Relaxed structures from a DFT study of Na on Mo's site in MoSe2 (P63/mmc)

They can include metastable forms and reference structures, such as a clean host or a free molecule. Learned potentials proposed many of the starting structures, and made any amorphous part.

A periodic cell (Mo17NaSe36, charge -3), relaxed in r2SCAN+rVV10:
54
Lattice="9.916 0 0 4.958 8.5875 0 0 0 13.0926" pbc="T T T"
Se 1.777 0.865 1.562
Se 8.13 0.874 1.559
Se 4.944 0.953 1.604
Se 3.303 3.821 1.631
Se 6.639 3.814 1.635
Se 9.906 3.963 1.569
Se 4.965 6.726 1.645
Se 8.3 6.691 1.57
Se 11.549 6.672 1.583
Mo 3.339 1.895 3.269
Mo 6.55 1.883 3.27
Na 9.91 1.902 3.272
Mo 4.968 4.785 3.27
Mo 11.564 4.827 3.269
Mo 8.28 4.872 3.27
Mo 6.726 7.594 3.268
Mo 9.911 7.617 3.269
Mo 13.137 7.589 3.269
Se 4.945 0.95 4.934
Se 3.301 3.822 4.907
Se 6.638 3.813 4.902
Se 4.967 6.726 4.895
Se 1.779 0.864 4.973
Se 8.131 0.871 4.98
Se 9.906 3.962 4.974
Se 8.299 6.692 4.967
Se 11.55 6.669 4.954
Se 3.304 1.908 8.15
Se 6.612 1.905 8.149
Se 8.265 4.771 8.149
Se 11.565 4.77 8.146
Se 13.218 7.636 8.148
Se 9.916 1.908 8.155
Se 4.958 4.773 8.154
Se 6.61 7.634 8.151
Se 9.916 7.637 8.155
Mo 1.661 0.955 9.816
Mo 4.961 0.965 9.818
Mo 8.262 0.955 9.816
Mo 3.306 3.818 9.816
Mo 6.617 3.817 9.816
Mo 9.92 3.826 9.817
Mo 4.961 6.686 9.817
Mo 8.263 6.68 9.816
Mo 11.578 6.678 9.816
Se 3.302 1.905 11.487
Se 6.612 1.904 11.486
Se 9.916 1.908 11.477
Se 4.959 4.77 11.479
Se 8.262 4.769 11.482
Se 11.568 4.77 11.483
Se 6.612 7.636 11.484
Se 9.918 7.632 11.478
Se 13.219 7.636 11.484

A periodic cell (Mo17NaSe36, charge -3, atomic moments summing to 1.7 μB), relaxed in r2SCAN+rVV10:
54
Lattice="9.916 0 0 4.958 8.5875 0 0 0 13.0926" pbc="T T T"
Se 1.79 0.864 1.549
Se 9.91 3.989 1.549
Se 4.978 0.938 1.568
Se 8.178 0.909 1.568
Se 6.619 3.814 1.633
Se 4.957 6.691 1.638
Se 8.286 6.695 1.585
Se 11.563 6.717 1.571
Se 3.248 3.785 1.658
Mo 3.383 1.813 3.272
Mo 6.548 1.873 3.266
Na 9.956 1.932 3.271
Mo 4.942 4.761 3.27
Mo 8.25 4.855 3.27
Mo 11.522 4.887 3.267
Mo 6.676 7.578 3.27
Mo 9.93 7.645 3.27
Mo 13.161 7.598 3.274
Se 3.247 3.788 4.881
Se 6.62 3.812 4.901
Se 4.958 6.689 4.906
Se 1.795 0.864 4.991
Se 4.985 0.936 4.971
Se 8.179 0.903 4.974
Se 9.907 3.986 4.991
Se 8.287 6.694 4.954
Se 11.561 6.71 4.968
Se 8.262 4.769 8.149
Se 11.565 4.77 8.148
Se 13.22 7.639 8.145
Se 3.304 1.906 8.15
Se 6.612 1.905 8.15
Se 9.916 1.909 8.153
Se 4.956 4.771 8.152
Se 6.608 7.633 8.15
Se 9.914 7.636 8.154
Mo 1.66 0.954 9.815
Mo 4.961 0.962 9.818
Mo 8.265 0.957 9.816
Mo 3.307 3.818 9.816
Mo 6.613 3.817 9.816
Mo 9.918 3.826 9.817
Mo 4.959 6.683 9.816
Mo 8.261 6.68 9.816
Mo 11.576 6.681 9.814
Se 3.302 1.905 11.484
Se 6.614 1.903 11.486
Se 9.916 1.908 11.478
Se 4.957 4.769 11.48
Se 8.26 4.769 11.481
Se 11.568 4.771 11.481
Se 6.609 7.634 11.483
Se 9.917 7.63 11.477
Se 13.219 7.636 11.481

A periodic cell (Mo17NaSe36, charge -1), relaxed in r2SCAN+rVV10:
54
Lattice="9.916 0 0 4.958 8.5875 0 0 0 13.0926" pbc="T T T"
Se 1.824 0.836 1.549
Se 8.219 0.927 1.579
Se 5.001 0.954 1.601
Se 6.615 3.82 1.63
Se 9.903 4.033 1.554
Se 4.961 6.674 1.627
Se 8.297 6.699 1.564
Se 11.589 6.724 1.6
Se 3.231 3.775 1.659
Mo 3.357 1.797 3.275
Mo 6.603 1.892 3.272
Na 10.003 1.962 3.263
Mo 4.936 4.753 3.273
Mo 8.221 4.886 3.275
Mo 11.498 4.876 3.273
Mo 6.684 7.536 3.269
Mo 9.938 7.649 3.274
Mo 13.208 7.628 3.273
Se 5.005 0.953 4.947
Se 3.232 3.776 4.889
Se 6.615 3.819 4.917
Se 4.963 6.675 4.917
Se 11.59 6.722 4.947
Se 1.819 0.84 4.988
Se 8.228 0.928 4.961
Se 9.902 4.027 4.992
Se 8.293 6.702 4.983
Se 3.318 1.914 8.159
Se 6.624 1.914 8.16
Se 9.93 1.916 8.159
Se 4.965 4.775 8.159
Se 8.271 4.777 8.161
Se 11.58 4.779 8.158
Se 6.62 7.638 8.164
Se 9.928 7.642 8.162
Se 13.233 7.643 8.158
Mo 1.67 0.962 9.82
Mo 4.974 0.967 9.819
Mo 8.28 0.965 9.819
Mo 3.317 3.824 9.819
Mo 6.623 3.825 9.819
Mo 9.93 3.83 9.818
Mo 4.97 6.687 9.819
Mo 8.275 6.688 9.819
Mo 11.587 6.689 9.819
Se 3.318 1.913 11.48
Se 6.625 1.913 11.48
Se 9.93 1.917 11.48
Se 4.965 4.774 11.478
Se 8.271 4.777 11.474
Se 11.581 4.779 11.478
Se 6.619 7.637 11.477
Se 9.93 7.639 11.476
Se 13.233 7.641 11.479

A periodic cell (Mo17NaSe36, charge -1, atomic moments summing to 1.7 μB), relaxed in r2SCAN+rVV10:
54
Lattice="9.916 0 0 4.958 8.5875 0 0 0 13.0926" pbc="T T T"
Se 8.145 0.881 1.542
Se 1.783 0.863 1.553
Se 4.965 0.952 1.613
Se 3.289 3.812 1.632
Se 6.635 3.812 1.633
Se 9.899 3.982 1.561
Se 4.964 6.7 1.629
Se 8.284 6.695 1.574
Se 11.559 6.685 1.6
Mo 3.325 1.87 3.267
Mo 6.58 1.88 3.276
Na 9.918 1.904 3.272
Mo 4.959 4.771 3.27
Mo 11.544 4.819 3.273
Mo 8.277 4.855 3.271
Mo 6.688 7.6 3.269
Mo 9.912 7.629 3.269
Mo 13.173 7.615 3.263
Se 4.956 0.949 4.928
Se 3.29 3.81 4.907
Se 6.633 3.815 4.912
Se 4.962 6.703 4.905
Se 11.566 6.692 4.936
Se 1.781 0.858 4.985
Se 8.14 0.883 4.999
Se 9.906 3.984 4.983
Se 8.286 6.693 4.965
Se 3.305 1.907 8.156
Se 6.61 1.906 8.154
Se 9.916 1.907 8.157
Se 4.956 4.771 8.158
Se 8.263 4.77 8.154
Se 11.567 4.771 8.154
Se 6.609 7.633 8.157
Se 9.915 7.634 8.158
Se 13.22 7.634 8.155
Mo 1.659 0.957 9.817
Mo 4.962 0.961 9.816
Mo 8.265 0.957 9.816
Mo 3.308 3.82 9.816
Mo 6.615 3.819 9.815
Mo 9.92 3.823 9.814
Mo 4.961 6.684 9.817
Mo 8.265 6.682 9.816
Mo 11.575 6.682 9.816
Se 3.304 1.907 11.479
Se 6.611 1.907 11.477
Se 9.915 1.909 11.475
Se 4.957 4.769 11.474
Se 8.262 4.769 11.474
Se 11.568 4.771 11.475
Se 6.611 7.633 11.478
Se 9.916 7.633 11.473
Se 13.219 7.635 11.478

A periodic cell (Mo17NaSe36, charge -1, atomic moments summing to 3.2 μB), relaxed in r2SCAN+rVV10:
54
Lattice="9.916 0 0 4.958 8.5875 0 0 0 13.0926" pbc="T T T"
Se 9.9 3.987 1.547
Se 1.78 0.86 1.553
Se 4.964 0.933 1.577
Se 8.165 0.896 1.571
Se 3.28 3.806 1.635
Se 6.627 3.817 1.633
Se 4.963 6.691 1.634
Se 8.285 6.697 1.579
Se 11.551 6.702 1.578
Mo 3.353 1.863 3.27
Mo 6.557 1.879 3.269
Na 9.953 1.938 3.272
Mo 4.95 4.764 3.27
Mo 11.551 4.839 3.269
Mo 8.267 4.855 3.27
Mo 6.682 7.592 3.27
Mo 9.918 7.637 3.27
Mo 13.167 7.6 3.271
Se 3.281 3.806 4.905
Se 6.628 3.816 4.906
Se 4.964 6.691 4.907
Se 1.785 0.858 4.989
Se 4.965 0.931 4.963
Se 8.163 0.894 4.97
Se 9.9 3.986 4.992
Se 8.286 6.695 4.96
Se 11.552 6.699 4.961
Se 3.304 1.907 8.156
Se 6.61 1.907 8.157
Se 9.916 1.908 8.155
Se 4.956 4.771 8.155
Se 8.261 4.77 8.156
Se 11.567 4.77 8.155
Se 6.608 7.632 8.156
Se 9.914 7.633 8.159
Se 13.221 7.634 8.156
Mo 1.657 0.957 9.816
Mo 4.961 0.959 9.816
Mo 8.268 0.958 9.816
Mo 3.309 3.82 9.816
Mo 6.613 3.82 9.815
Mo 9.919 3.822 9.816
Mo 4.961 6.682 9.816
Mo 8.264 6.681 9.816
Mo 11.573 6.682 9.815
Se 3.303 1.907 11.477
Se 6.612 1.907 11.476
Se 9.916 1.908 11.476
Se 4.957 4.769 11.477
Se 8.261 4.769 11.476
Se 11.567 4.77 11.475
Se 6.609 7.632 11.476
Se 9.914 7.631 11.473
Se 13.22 7.633 11.475

A periodic cell (Mo17NaSe36, charge +1), relaxed in r2SCAN+rVV10:
54
Lattice="9.916 0 0 4.958 8.5875 0 0 0 13.0926" pbc="T T T"
Se 1.797 0.868 1.543
Se 8.182 0.882 1.548
Se 9.876 3.984 1.55
Se 5.002 0.955 1.619
Se 3.272 3.802 1.631
Se 6.628 3.804 1.641
Se 4.976 6.682 1.616
Se 8.274 6.704 1.562
Se 11.548 6.668 1.602
Mo 3.318 1.849 3.249
Mo 13.182 7.635 3.226
Mo 6.598 1.873 3.317
Na 9.941 1.93 3.272
Mo 4.95 4.762 3.27
Mo 11.525 4.818 3.286
Mo 8.26 4.865 3.265
Mo 6.687 7.584 3.279
Mo 9.912 7.634 3.27
Se 4.93 0.947 4.933
Se 3.271 3.798 4.905
Se 6.626 3.831 4.928
Se 4.953 6.695 4.901
Se 11.587 6.719 4.926
Se 1.766 0.842 4.991
Se 8.161 0.915 4.994
Se 9.917 3.999 4.998
Se 8.287 6.683 4.979
Se 3.307 1.907 8.162
Se 6.61 1.902 8.157
Se 9.917 1.906 8.159
Se 4.954 4.771 8.161
Se 8.263 4.77 8.159
Se 11.568 4.771 8.158
Se 6.608 7.63 8.162
Se 9.915 7.633 8.162
Se 13.223 7.633 8.162
Mo 1.657 0.957 9.817
Mo 4.963 0.958 9.816
Mo 8.266 0.957 9.815
Mo 3.306 3.818 9.816
Mo 6.614 3.819 9.809
Mo 9.92 3.822 9.813
Mo 4.96 6.683 9.821
Mo 8.264 6.681 9.815
Mo 11.574 6.684 9.816
Se 3.304 1.906 11.474
Se 6.612 1.91 11.469
Se 9.915 1.911 11.472
Se 4.957 4.767 11.47
Se 8.259 4.77 11.468
Se 11.568 4.772 11.469
Se 6.61 7.633 11.471
Se 9.915 7.632 11.469
Se 13.216 7.636 11.474

A periodic cell (Mo17NaSe36, charge -2, atomic moments summing to 0.9 μB), relaxed in r2SCAN+rVV10:
54
Lattice="9.916 0 0 4.958 8.5875 0 0 0 13.0926" pbc="T T T"
Se 1.8 0.86 1.559
Se 8.17 0.912 1.571
Se 4.973 0.962 1.598
Se 6.626 3.829 1.637
Se 9.903 4.013 1.567
Se 4.961 6.708 1.636
Se 8.295 6.706 1.575
Se 11.566 6.716 1.592
Se 3.264 3.809 1.65
Mo 3.353 1.85 3.274
Mo 6.569 1.898 3.274
Na 9.948 1.941 3.282
Mo 4.948 4.78 3.275
Mo 8.251 4.884 3.278
Mo 11.527 4.871 3.274
Mo 6.693 7.58 3.27
Mo 9.922 7.648 3.273
Mo 13.174 7.617 3.274
Se 4.976 0.959 4.949
Se 3.262 3.808 4.897
Se 6.624 3.826 4.913
Se 4.963 6.71 4.91
Se 1.805 0.86 4.985
Se 8.166 0.906 4.981
Se 9.902 4.016 4.988
Se 8.293 6.712 4.972
Se 11.566 6.714 4.955
Se 3.304 1.907 8.149
Se 6.611 1.906 8.149
Se 8.262 4.77 8.148
Se 11.566 4.771 8.147
Se 13.219 7.636 8.147
Se 9.916 1.907 8.152
Se 4.955 4.771 8.152
Se 6.609 7.633 8.151
Se 9.916 7.636 8.153
Mo 1.66 0.955 9.813
Mo 4.962 0.962 9.814
Mo 8.265 0.957 9.813
Mo 3.306 3.818 9.813
Mo 6.615 3.818 9.813
Mo 9.919 3.825 9.811
Mo 4.96 6.684 9.813
Mo 8.264 6.681 9.813
Mo 11.576 6.681 9.812
Se 3.303 1.905 11.479
Se 6.612 1.905 11.479
Se 9.916 1.909 11.473
Se 4.956 4.769 11.473
Se 8.262 4.769 11.474
Se 11.568 4.77 11.475
Se 6.61 7.633 11.477
Se 9.918 7.631 11.472
Se 13.219 7.635 11.477

A periodic cell (Mo17NaSe36, charge -2, atomic moments summing to 2.5 μB), relaxed in r2SCAN+rVV10:
54
Lattice="9.916 0 0 4.958 8.5875 0 0 0 13.0926" pbc="T T T"
Se 1.775 0.874 1.545
Se 8.163 0.896 1.546
Se 9.905 3.97 1.547
Se 4.969 0.944 1.594
Se 3.278 3.805 1.638
Se 6.629 3.813 1.635
Se 4.962 6.699 1.637
Se 8.282 6.694 1.585
Se 11.56 6.697 1.591
Mo 3.348 1.854 3.269
Mo 6.565 1.872 3.271
Na 9.93 1.917 3.271
Mo 4.951 4.766 3.27
Mo 8.274 4.845 3.27
Mo 11.542 4.838 3.271
Mo 6.681 7.605 3.27
Mo 9.919 7.635 3.27
Mo 13.162 7.613 3.269
Se 4.968 0.943 4.946
Se 3.279 3.804 4.901
Se 6.629 3.814 4.904
Se 4.961 6.7 4.903
Se 11.562 6.698 4.947
Se 1.775 0.87 4.994
Se 8.161 0.896 4.995
Se 9.908 3.969 4.994
Se 8.284 6.691 4.954
Se 3.305 1.907 8.154
Se 6.611 1.905 8.152
Se 9.916 1.908 8.155
Se 4.956 4.772 8.155
Se 8.263 4.77 8.152
Se 11.567 4.77 8.151
Se 6.608 7.633 8.154
Se 9.914 7.634 8.157
Se 13.221 7.637 8.15
Mo 1.659 0.956 9.816
Mo 4.962 0.961 9.817
Mo 8.266 0.957 9.816
Mo 3.308 3.819 9.816
Mo 6.614 3.818 9.815
Mo 9.919 3.824 9.816
Mo 4.96 6.684 9.817
Mo 8.263 6.681 9.816
Mo 11.576 6.682 9.815
Se 3.304 1.906 11.481
Se 6.613 1.906 11.482
Se 9.916 1.908 11.477
Se 4.957 4.769 11.477
Se 8.262 4.769 11.477
Se 11.568 4.771 11.478
Se 6.609 7.634 11.48
Se 9.916 7.631 11.475
Se 13.219 7.636 11.479

A periodic cell (Mo17NaSe36, atomic moments summing to 0.8 μB), relaxed in r2SCAN+rVV10:
54
Lattice="9.916 0 0 4.958 8.5875 0 0 0 13.0926" pbc="T T T"
Se 1.811 0.858 1.545
Se 8.204 0.901 1.558
Se 5.006 0.958 1.616
Se 3.261 3.796 1.643
Se 6.633 3.814 1.637
Se 9.889 4.011 1.556
Se 4.976 6.681 1.625
Se 8.287 6.712 1.561
Se 11.572 6.694 1.607
Mo 3.334 1.832 3.258
Mo 6.609 1.881 3.294
Na 9.972 1.947 3.267
Mo 4.951 4.758 3.273
Mo 11.52 4.84 3.285
Mo 8.253 4.885 3.268
Mo 6.693 7.564 3.279
Mo 9.926 7.641 3.273
Mo 13.201 7.633 3.253
Se 4.967 0.954 4.935
Se 3.263 3.789 4.901
Se 6.632 3.827 4.922
Se 4.965 6.686 4.912
Se 11.593 6.722 4.935
Se 1.79 0.84 4.99
Se 8.196 0.923 4.984
Se 9.916 4.012 4.998
Se 8.298 6.693 4.986
Se 3.318 1.914 8.162
Se 6.623 1.913 8.159
Se 9.93 1.915 8.16
Se 4.966 4.777 8.161
Se 8.273 4.778 8.162
Se 11.581 4.779 8.159
Se 6.62 7.638 8.164
Se 9.929 7.642 8.163
Se 13.234 7.641 8.162
Mo 1.67 0.963 9.82
Mo 4.974 0.967 9.818
Mo 8.28 0.965 9.819
Mo 3.319 3.825 9.819
Mo 6.624 3.826 9.817
Mo 9.931 3.829 9.817
Mo 4.971 6.688 9.82
Mo 8.277 6.689 9.819
Mo 11.586 6.689 9.819
Se 3.319 1.914 11.479
Se 6.624 1.915 11.476
Se 9.929 1.917 11.478
Se 4.968 4.774 11.477
Se 8.272 4.777 11.473
Se 11.581 4.779 11.475
Se 6.621 7.638 11.475
Se 9.93 7.64 11.474
Se 13.232 7.641 11.478

A periodic cell (Mo17NaSe36, atomic moments summing to 2.4 μB), relaxed in r2SCAN+rVV10:
54
Lattice="9.916 0 0 4.958 8.5875 0 0 0 13.0926" pbc="T T T"
Se 1.796 0.843 1.563
Se 4.971 0.946 1.601
Se 8.17 0.892 1.573
Se 3.293 3.814 1.634
Se 6.638 3.821 1.631
Se 9.901 4.008 1.563
Se 4.971 6.692 1.629
Se 8.299 6.702 1.571
Se 11.564 6.703 1.589
Mo 3.34 1.875 3.273
Mo 6.588 1.894 3.273
Na 9.974 1.952 3.273
Mo 4.964 4.77 3.273
Mo 11.553 4.834 3.273
Mo 8.277 4.869 3.275
Mo 6.696 7.585 3.271
Mo 9.927 7.638 3.273
Mo 13.188 7.604 3.273
Se 4.973 0.944 4.946
Se 3.293 3.813 4.912
Se 6.637 3.82 4.917
Se 4.973 6.692 4.916
Se 1.799 0.843 4.982
Se 8.173 0.89 4.972
Se 9.9 4.006 4.983
Se 8.298 6.705 4.975
Se 11.564 6.7 4.957
Se 3.316 1.913 8.161
Se 6.622 1.913 8.16
Se 9.929 1.914 8.16
Se 4.969 4.777 8.161
Se 8.273 4.777 8.159
Se 11.579 4.777 8.159
Se 6.621 7.638 8.161
Se 9.928 7.641 8.162
Se 13.233 7.641 8.16
Mo 1.669 0.964 9.819
Mo 4.974 0.966 9.818
Mo 8.28 0.965 9.818
Mo 3.321 3.827 9.818
Mo 6.627 3.827 9.818
Mo 9.932 3.829 9.817
Mo 4.974 6.69 9.819
Mo 8.278 6.689 9.818
Mo 11.586 6.689 9.818
Se 3.316 1.914 11.478
Se 6.623 1.914 11.477
Se 9.928 1.916 11.477
Se 4.969 4.776 11.476
Se 8.274 4.778 11.476
Se 11.579 4.778 11.476
Se 6.622 7.638 11.477
Se 9.928 7.64 11.474
Se 13.232 7.64 11.477

A periodic cell (Mo17NaSe36, charge -5), relaxed in r2SCAN+rVV10:
54
Lattice="9.916 0 0 4.958 8.5875 0 0 0 13.0926" pbc="T T T"
Se 1.759 0.883 1.547
Se 8.154 0.893 1.528
Se 9.912 3.963 1.542
Se 4.966 0.938 1.557
Se 3.271 3.795 1.636
Se 6.624 3.808 1.62
Se 4.96 6.694 1.634
Se 8.278 6.695 1.582
Se 11.564 6.705 1.566
Na 9.915 1.908 3.248
Mo 3.381 1.835 3.261
Mo 6.532 1.868 3.253
Mo 4.953 4.764 3.259
Mo 8.271 4.854 3.254
Mo 11.544 4.87 3.259
Mo 6.679 7.594 3.265
Mo 9.924 7.64 3.261
Mo 13.157 7.581 3.267
Se 3.27 3.797 4.883
Se 6.632 3.807 4.883
Se 4.959 6.685 4.902
Se 8.28 6.689 4.939
Se 1.762 0.884 4.971
Se 4.974 0.938 4.962
Se 8.169 0.893 4.981
Se 9.909 3.941 4.965
Se 11.561 6.695 4.959
Se 3.305 1.909 8.137
Se 6.615 1.901 8.133
Se 9.921 1.913 8.145
Se 4.963 4.775 8.126
Se 8.256 4.768 8.134
Se 11.57 4.769 8.137
Se 6.604 7.622 8.134
Se 9.918 7.636 8.139
Se 13.221 7.641 8.127
Mo 1.667 0.941 9.802
Mo 4.96 0.963 9.806
Mo 8.264 0.955 9.805
Mo 3.318 3.823 9.804
Mo 6.606 3.811 9.804
Mo 9.913 3.837 9.809
Mo 4.953 6.678 9.805
Mo 8.258 6.676 9.805
Mo 11.577 6.677 9.803
Se 3.305 1.908 11.474
Se 6.617 1.903 11.484
Se 9.922 1.91 11.466
Se 4.965 4.772 11.484
Se 8.25 4.77 11.475
Se 11.573 4.771 11.472
Se 6.606 7.628 11.477
Se 9.92 7.634 11.471
Se 13.219 7.639 11.474

A periodic cell (Mo17NaSe36, charge -4, atomic moments summing to 0.8 μB), relaxed in r2SCAN+rVV10:
54
Lattice="9.916 0 0 4.958 8.5875 0 0 0 13.0926" pbc="T T T"
Se 1.775 0.888 1.566
Se 8.156 0.906 1.567
Se 4.961 0.959 1.586
Se 3.289 3.824 1.644
Se 6.628 3.832 1.636
Se 9.912 3.967 1.567
Se 8.299 6.698 1.581
Se 11.555 6.697 1.579
Se 4.965 6.735 1.655
Mo 3.37 1.882 3.274
Mo 6.542 1.896 3.27
Na 9.927 1.93 3.289
Mo 4.959 4.793 3.275
Mo 8.27 4.873 3.275
Mo 11.556 4.862 3.276
Mo 6.72 7.607 3.275
Mo 9.92 7.637 3.274
Mo 13.133 7.603 3.277
Se 3.29 3.825 4.905
Se 6.63 3.827 4.905
Se 4.967 6.732 4.903
Se 1.786 0.886 4.988
Se 8.153 0.899 4.985
Se 4.967 0.957 4.959
Se 9.908 3.973 4.995
Se 8.298 6.701 4.966
Se 11.553 6.695 4.971
Se 3.305 1.908 8.143
Se 6.613 1.903 8.142
Se 9.917 1.909 8.148
Se 4.958 4.775 8.142
Se 8.263 4.77 8.14
Se 11.566 4.77 8.139
Se 6.608 7.631 8.142
Se 9.917 7.637 8.147
Se 13.219 7.639 8.137
Mo 1.663 0.951 9.81
Mo 4.961 0.965 9.814
Mo 8.264 0.956 9.811
Mo 3.308 3.82 9.812
Mo 6.613 3.816 9.81
Mo 9.918 3.829 9.812
Mo 4.959 6.684 9.812
Mo 8.261 6.68 9.811
Mo 11.578 6.677 9.81
Se 3.302 1.906 11.484
Se 6.615 1.904 11.487
Se 9.918 1.908 11.474
Se 4.96 4.77 11.481
Se 8.258 4.769 11.479
Se 11.567 4.77 11.48
Se 6.61 7.635 11.482
Se 9.919 7.631 11.476
Se 13.218 7.638 11.481

A periodic cell (Mo37NaSe76, charge -3, atomic moments summing to 1.7 μB), relaxed in r2SCAN+rVV10:
114
Lattice="-11.5687 -8.5875 0 -13.2214 5.725 0 -6.6107 0 -13.0926" pbc="T T T"
Se -16.374 -7.723 -11.531
Se -24.754 -4.795 -11.484
Se -21.452 -4.798 -11.457
Se -18.181 -4.591 -11.527
Se -26.369 -1.956 -11.499
Se -9.983 -1.952 -11.487
Se -23.11 -1.92 -11.479
Se -13.265 -1.945 -11.481
Se -19.844 -1.841 -11.483
Se -16.536 -1.823 -11.501
Se -24.83 0.927 -11.48
Se -11.626 0.917 -11.484
Se -8.392 0.874 -11.506
Se -21.508 0.982 -11.481
Se -18.199 1.001 -11.481
Se -14.879 0.955 -11.49
Se -16.48 3.784 -11.489
Se -19.847 3.861 -11.455
Se -14.956 -4.818 -11.429
Mo -14.774 -6.792 -9.819
Na -18.155 -6.667 -9.819
Mo -26.395 -3.848 -9.819
Mo -23.116 -3.833 -9.82
Mo -13.26 -3.846 -9.819
Mo -19.851 -3.722 -9.821
Mo -16.576 -3.67 -9.819
Mo -24.764 -0.98 -9.819
Mo -11.625 -0.992 -9.819
Mo -8.364 -1.001 -9.82
Mo -21.49 -0.915 -9.82
Mo -18.185 -0.894 -9.82
Mo -14.884 -0.933 -9.82
Mo -23.19 1.885 -9.819
Mo -19.856 1.938 -9.819
Mo -16.512 1.9 -9.819
Mo -13.244 1.89 -9.819
Mo -9.994 1.852 -9.82
Mo -18.103 4.706 -9.82
Se -21.452 -4.797 -8.183
Se -14.956 -4.817 -8.208
Se -11.609 -4.799 -8.159
Se -9.982 -1.952 -8.152
Se -23.11 -1.92 -8.161
Se -13.265 -1.944 -8.157
Se -19.844 -1.841 -8.157
Se -11.625 0.918 -8.155
Se -21.508 0.981 -8.158
Se -18.199 1.001 -8.158
Se -13.185 3.793 -8.155
Se -19.847 3.861 -8.185
Se -16.373 -7.724 -8.108
Se -18.18 -4.59 -8.112
Se -26.368 -1.956 -8.14
Se -16.537 -1.823 -8.138
Se -8.392 0.875 -8.133
Se -14.879 0.955 -8.149
Se -16.479 3.784 -8.149
Se -18.177 -6.679 -4.946
Se -14.87 -6.679 -4.937
Se -11.567 -6.678 -4.924
Se -23.137 -3.814 -4.932
Se -19.835 -3.815 -4.939
Se -16.524 -3.816 -4.94
Se -13.22 -3.82 -4.932
Se -9.918 -3.818 -4.93
Se -21.487 -0.955 -4.931
Se -18.18 -0.954 -4.934
Se -14.871 -0.954 -4.932
Se -11.569 -0.955 -4.935
Se -8.263 -0.955 -4.941
Se -4.957 -0.954 -4.939
Se -19.832 1.909 -4.935
Se -16.526 1.91 -4.933
Se -13.221 1.911 -4.933
Se -9.916 1.911 -4.941
Se -14.874 4.774 -4.931
Mo -13.222 -7.632 -3.266
Mo -21.486 -4.769 -3.271
Mo -18.178 -4.768 -3.281
Mo -14.873 -4.771 -3.273
Mo -11.568 -4.769 -3.265
Mo -8.263 -4.772 -3.273
Mo -23.134 -1.909 -3.264
Mo -19.832 -1.908 -3.273
Mo -16.525 -1.91 -3.275
Mo -13.22 -1.91 -3.271
Mo -9.914 -1.907 -3.273
Mo -6.609 -1.907 -3.273
Mo -18.179 0.956 -3.273
Mo -14.873 0.956 -3.272
Mo -11.567 0.956 -3.275
Mo -8.262 0.954 -3.282
Mo -4.955 0.954 -3.279
Mo -16.526 3.819 -3.272
Mo -13.22 3.818 -3.272
Se -14.876 -6.679 -1.608
Se -11.568 -6.679 -1.6
Se -23.137 -3.817 -1.605
Se -19.83 -3.818 -1.614
Se -16.527 -3.818 -1.613
Se -13.222 -3.817 -1.605
Se -9.913 -3.815 -1.606
Se -6.612 -3.817 -1.611
Se -21.482 -0.953 -1.605
Se -18.178 -0.954 -1.614
Se -14.874 -0.954 -1.613
Se -11.567 -0.953 -1.612
Se -8.261 -0.951 -1.616
Se -4.958 -0.951 -1.612
Se -16.526 1.91 -1.612
Se -13.219 1.91 -1.61
Se -9.913 1.907 -1.616
Se -6.61 1.91 -1.621
Se -14.874 4.771 -1.606
